Relaxed structures: Sr3HfTi2O9

In Sr3HfTi2O9, every Ti atom was replaced by Zr or Sn. Each began in the structure of Sr3HfTi2O9, and the atoms and the lattice relaxed within its symmetry.

Sr3HfZr2O9 (P4/mmm), unstable to distortion according to a learned potential, relaxed in r2SCAN (VASP):
{"group": "P4/mmm", "cell": {"a": 4.135, "c": 12.409}, "sites": [["Hf", "1d", 0.5, 0.5, 0.5], ["O", "1c", 0.5, 0.5, 0], ["O", "2e", 0, 0.5, 0.5], ["O", "2h", 0.5, 0.5, 0.3351], ["O", "4i", 0, 0.5, 0.1674], ["Sr", "1a", 0, 0, 0], ["Sr", "2g", 0, 0, 0.3349], ["Zr", "2h", 0.5, 0.5, 0.1674]]}

Sr3HfZr2O9 (P4/mmm), unstable to distortion according to a learned potential, relaxed in PBEsol (VASP):
{"group": "P4/mmm", "cell": {"a": 4.121, "c": 12.365}, "sites": [["Hf", "1d", 0.5, 0.5, 0.5], ["O", "1c", 0.5, 0.5, 0], ["O", "2e", 0, 0.5, 0.5], ["O", "2h", 0.5, 0.5, 0.3348], ["O", "4i", 0, 0.5, 0.1673], ["Sr", "1a", 0, 0, 0], ["Sr", "2g", 0, 0, 0.3347], ["Zr", "2h", 0.5, 0.5, 0.1673]]}

Sr3HfSn2O9 (P4/mmm), unstable to distortion according to a learned potential, relaxed in r2SCAN (VASP):
{"group": "P4/mmm", "cell": {"a": 4.086, "c": 12.205}, "sites": [["Hf", "1d", 0.5, 0.5, 0.5], ["O", "1c", 0.5, 0.5, 0], ["O", "2e", 0, 0.5, 0.5], ["O", "2h", 0.5, 0.5, 0.3322], ["O", "4i", 0, 0.5, 0.1666], ["Sn", "2h", 0.5, 0.5, 0.1663], ["Sr", "1a", 0, 0, 0], ["Sr", "2g", 0, 0, 0.3314]]}

Sr3HfSn2O9 (P4/mmm), held on the lattice of Sr3HfTi2O9, relaxed in r2SCAN (VASP):
{"group": "P4/mmm", "cell": {"a": 3.994, "c": 11.892}, "sites": [["Hf", "1d", 0.5, 0.5, 0.5], ["O", "1c", 0.5, 0.5, 0], ["O", "2e", 0, 0.5, 0.5], ["O", "2h", 0.5, 0.5, 0.332], ["O", "4i", 0, 0.5, 0.1663], ["Sn", "2h", 0.5, 0.5, 0.166], ["Sr", "1a", 0, 0, 0], ["Sr", "2g", 0, 0, 0.3316]]}

Sr3HfSn2O9 (P4/mmm), held on the lattice of Sr3HfTi2O9, relaxed in PBEsol (VASP):
{"group": "P4/mmm", "cell": {"a": 3.981, "c": 11.844}, "sites": [["Hf", "1d", 0.5, 0.5, 0.5], ["O", "1c", 0.5, 0.5, 0], ["O", "2e", 0, 0.5, 0.5], ["O", "2h", 0.5, 0.5, 0.3322], ["O", "4i", 0, 0.5, 0.1665], ["Sn", "2h", 0.5, 0.5, 0.1661], ["Sr", "1a", 0, 0, 0], ["Sr", "2g", 0, 0, 0.3318]]}
